Relaxed structures: PtNi3GeSi3

Biaxial strain was applied to PtNi3GeSi3 in the (001) plane. Positive strain is tensile. Indices refer to the conventional cell of the ordered crystal (Pm). The atoms and the rest of the lattice relaxed, so that the only stress is the imposed one.

PtNi3GeSi3 (Pm), relaxed in PBE (VASP):
{"group": "Pm", "cell": {"a": 5.348, "b": 3.453, "c": 5.81, "beta": 90.14}, "sites": [["Ge", "1a", 0.1767, 0, 0.5994], ["Ni", "1a", 0.0036, 0, 0.1831], ["Ni", "1b", 0.5052, 0.5, 0.6983], ["Ni", "1b", 0.9803, 0.5, 0.8172], ["Pt", "1a", 0.5089, 0, 0.304], ["Si", "1a", 0.6874, 0, 0.9087], ["Si", "1b", 0.308, 0.5, 0.0668], ["Si", "1b", 0.8299, 0.5, 0.4225]]}

PtNi3GeSi3 (Pm), -2.4% biaxial strain in the (001) plane, relaxed in PBE (VASP):
{"group": "Pm", "cell": {"a": 5.22, "b": 3.37, "c": 5.963, "beta": 90.07}, "sites": [["Ge", "1a", 0.1775, 0, 0.4046], ["Ni", "1a", 0.0043, 0, 0.8163], ["Ni", "1b", 0.5035, 0.5, 0.2997], ["Ni", "1b", 0.9811, 0.5, 0.1846], ["Pt", "1a", 0.5087, 0, 0.6981], ["Si", "1a", 0.6873, 0, 0.0868], ["Si", "1b", 0.3068, 0.5, 0.9374], ["Si", "1b", 0.8309, 0.5, 0.5725]]}

PtNi3GeSi3 (Pm), -1.2% biaxial strain in the (001) plane, relaxed in PBE (VASP):
{"group": "Pm", "cell": {"a": 5.284, "b": 3.411, "c": 5.885, "beta": 90.03}, "sites": [["Ge", "1a", 0.1772, 0, 0.5975], ["Ni", "1a", 0.004, 0, 0.1834], ["Ni", "1b", 0.5042, 0.5, 0.6992], ["Ni", "1b", 0.9806, 0.5, 0.8163], ["Pt", "1a", 0.5089, 0, 0.303], ["Si", "1a", 0.6873, 0, 0.9109], ["Si", "1b", 0.3073, 0.5, 0.0647], ["Si", "1b", 0.8305, 0.5, 0.425]]}

PtNi3GeSi3 (Pm), +1.2% biaxial strain in the (001) plane, relaxed in PBE (VASP):
{"group": "Pm", "cell": {"a": 5.413, "b": 3.494, "c": 5.735, "beta": 90.23}, "sites": [["Ge", "1a", 0.1762, 0, 0.6014], ["Ni", "1a", 0.003, 0, 0.1828], ["Ni", "1b", 0.5064, 0.5, 0.6976], ["Ni", "1b", 0.9801, 0.5, 0.8181], ["Pt", "1a", 0.5088, 0, 0.305], ["Si", "1a", 0.6876, 0, 0.9064], ["Si", "1b", 0.3086, 0.5, 0.0689], ["Si", "1b", 0.8294, 0.5, 0.4198]]}

PtNi3GeSi3 (Pm), +2.4% biaxial strain in the (001) plane, relaxed in PBE (VASP):
{"group": "Pm", "cell": {"a": 5.477, "b": 3.536, "c": 5.662, "beta": 90.33}, "sites": [["Ge", "1a", 0.176, 0, 0.6036], ["Ni", "1a", 0.0022, 0, 0.1826], ["Ni", "1b", 0.5079, 0.5, 0.6971], ["Ni", "1b", 0.9798, 0.5, 0.8191], ["Pt", "1a", 0.5085, 0, 0.3057], ["Si", "1a", 0.6878, 0, 0.904], ["Si", "1b", 0.309, 0.5, 0.071], ["Si", "1b", 0.8289, 0.5, 0.4169]]}

PtNi3GeSi3 (Pm), +2.4% biaxial strain in the (001) plane, other dimensions held, relaxed in PBE (VASP):
{"group": "Pm", "cell": {"a": 5.477, "b": 3.536, "c": 5.81, "beta": 90.14}, "sites": [["Ge", "1a", 0.1778, 0, 0.6], ["Ni", "1a", 0.0009, 0, 0.1841], ["Ni", "1b", 0.5087, 0.5, 0.7], ["Ni", "1b", 0.9822, 0.5, 0.8165], ["Pt", "1a", 0.5071, 0, 0.3027], ["Si", "1a", 0.6898, 0, 0.9073], ["Si", "1b", 0.3075, 0.5, 0.0695], ["Si", "1b", 0.8261, 0.5, 0.42]]}
